Crystal record: Mn6GaAl (Cmmm)

The starting structure is that of Mn3Ga (I4/mmm), with 1/2 of the Ga replaced by Al in one ordered arrangement.

The geometry is from PBEsol (VASP, 500 eV cutoff) under symmetry constraints. Values from the machine-learned potential PET-OMat-S follow a separate relaxation.

Computing times, on virtual CPUs of a shared server
Method | k-points | One run
PBEsol (VASP) | 10×10×8 | 2.9 min on 16 CPUs
PET-OMat-S | n/a | under 1 s on 1 CPU
One run is the wall time to compute the 8-atom cell from scratch, at fixed geometry with those k-points, plus any analysis of its bands, orbitals and charges, which differs between methods.

The density of states is a broadened average over interpolated bands, and can be 20% or more from the value at the Fermi level itself. The formation energy's elemental references include antiferromagnetic fcc Mn. Bulk Mn6GaAl was computed with one antiparallel order, which can lower its symmetry. At its relaxed geometry under PBEsol, the parallel order ends about 90 meV per magnetic atom higher, and no other order was tried. The k-mesh alone can make changes of about 3% in the density of states, so its trend here is hardly resolved.

The crystal is orthorhombic (Cmmm). Its primitive cell in fractional coordinates:
a, b, c = 4.332, 4.332, 5.272 Å; α, β, γ = 90°, 90°, 105.04°
Al 0.5 0.5 0.5
Mn 0.5 0 0.2496
Mn 0.5 0 0.7504
Mn 0.5 0.5 0
Mn 0 0.5 0.7504
Mn 0 0.5 0.2496
Mn 0 0 0.5
Ga 0 0 0

Property | Method and value
Formation energy (eV/atom) | PBEsol gives −0.103, PET-OMat-S gives −0.124
Spin moment per atom (μB) | PBEsol gives 0.38
Volume per atom (Å³) | PBEsol gives 11.94, PET-OMat-S gives 12.41
Bulk modulus (GPa) | PET-OMat-S gives 126
Density of states at E_F (states/eV per atom) | PBEsol gives 0.93

It has no band gap in PBEsol, and the states at the Fermi level are mainly Mn d.

At 0 K, PET-OMat-S finds it unstable, with imaginary vibration at the zone centre (down to 29i cm⁻¹).